Hexagonal MgFe6As4 from first principles

The starting structure is a calculated one from the Alexandria database (agm002160591).

How was it computed?
We optimised the atoms and lattice with plane-wave PBEsol in VASP, keeping the symmetry. We then ran r2SCAN (GPAW) on the result. For comparison we relaxed it with the machine-learned potential PET-OMat-S.

Computing times, on virtual CPUs of a shared Intel Xeon server
Method | k-points | One run
PBEsol (VASP) | 6×6×10 | not given
r2SCAN (GPAW) | 6×6×10 | 14 min on 8 CPUs
PET-OMat-S | n/a | under 1 s on 1 CPU
PBEsol+DMFT (w2dynamics) | 12×6×6 | not given
One run is the wall time to compute the 11-atom cell from scratch, at fixed geometry with those k-points, plus any analysis of its bands, orbitals and charges, which differs between methods. DMFT's k-points and times are for primitive cells, which can have fewer atoms, and one run covers its bands and all the iterations of its loop.

The density of states is a broadened average over interpolated bands, and can be 20% or more from the value at the Fermi level itself. The spins were started parallel, and another order may lie lower. A review of the runs doubts the formation energy from r2SCAN (GPAW), as the result may owe much to the strain of another method's geometry.

Where are the atoms?
Hexagonal, P-6m2 (No. 187), with a = 6.797 Å, c = 3.507 Å
Mg 1e (2/3, 1/3, 0)
Fe 3j (0.2068, 0.4136, 0), 3k (0.2611, 0.1306, 1/2)
As 1a (0, 0, 0), 3k (0.0322, 0.5161, 1/2)

What is known of its stability?
At 0 K, PET-OMat-S finds no imaginary vibration in a supercell of 22 atoms.

What does the calculation predict?
Property | PBEsol | PET-OMat-S | r2SCAN
Formation energy (eV/atom) | −0.229 | −0.151 | n/a
Spin moment per atom (μB) | 0.24 | n/a | 1.09
Volume per atom (Å³) | 12.76 | 13.09 | n/a
Bulk modulus (GPa) | n/a | 162 | n/a
Density of states within 0.4 eV of E_F (states/eV per atom) | 1.14 | n/a | 0.76

It has no band gap in PBEsol, and the states at the Fermi level are mainly Fe d. LDA in the program GPAW has no result, as it didn't converge within the allowed steps. The hybrid HSE06 in the program VASP has no result, as it failed a test of convergence. Dynamical mean-field theory (PBEsol+DMFT in w2dynamics; U = 6.6 eV and J = 0.82 eV on Fe d; a static U of 2 eV on As p) describes the paramagnet at 600 K. Such results depend on U and J, and some true Mott insulators stay metals. The paramagnet is a Fermi liquid. It has a mass enhancement of 1.9 and unscreened d moments of up to 0.8 μB.